Cubic BaSr3Pd from first principles

The starting structure is a calculated one from the Open Quantum Materials Database.

Method
The geometry is from r2SCAN (our DFT code, 500 eV cutoff) under symmetry constraints. Values from PBEsol (our DFT code) and the machine-learned potential PET-OMat-S follow a separate relaxation.

Computing times, on virtual CPUs of a shared AMD EPYC server
Method | k-points | One run
r2SCAN (our DFT code) | 6×6×6 | 34 s on 1 CPU
PBEsol (our DFT code) | 6×6×6 | 15 s on 1 CPU
TPSS (VASP) | 6×6×6 | not given
mBEEF (VASP) | 6×6×6 | not given
HSE06 (our DFT code) | 5×5×5 | 43 s on 2 CPUs
PET-OMat-S | n/a | under 1 s on 1 CPU
One run is the wall time to compute the 5-atom cell from scratch, at fixed geometry with those k-points, plus any analysis of its bands, orbitals and charges, which differs between methods.

The plasma energy is the unscreened one, from the bands' slopes on the Fermi surface, which was sampled on a fine grid of its own, and not on the k-mesh. It is not the plasmon's energy, which is shifted by transitions between bands. Among metals that have been measured, Drude fits to optical data mostly come within 10% of such values for simple and noble metals. They are up to about 40% lower for transition metals and their compounds, and lower still for strongly correlated ones. The resistivity is only the part that phonons cause in a perfect, ordered crystal, by the Boltzmann equation with harmonic phonons and no thermal expansion. In tests, half of 74 compounds measured 1.1 to 2 times r2SCAN's value, or 1.2 to 2.1 times PBEsol's, in part from their defects. A quarter measured more, carbides often several times as much, and a few about a third less than was computed.

Structure
The crystal is cubic (Pm-3m). Its primitive cell in POSCAR format:
BaSr3Pd
1.0
6.1542 0 0
0 6.1542 0
0 0 6.1542
Sr Pd Ba
3 1 1
Direct
0 0.5 0.5
0.5 0 0.5
0.5 0.5 0
0.5 0.5 0.5
0 0 0

Properties
Property | r2SCAN | PBEsol | PET-OMat-S
Formation energy (eV/atom) | −0.277 | −0.248 | −0.283
Volume per atom (Å³) | 46.62 | 44.02 | 47.15
Resistivity from phonons at 300 K (mean over directions), in μΩ cm | 31.8 | 28.1 | n/a
Drude plasma energy (mean over directions), in eV | 2.65 | 2.70 | n/a

It has no band gap in r2SCAN. It has none in HSE06 either.

Stability
At 0 K, r2SCAN finds no imaginary vibration in a supercell of 40 atoms.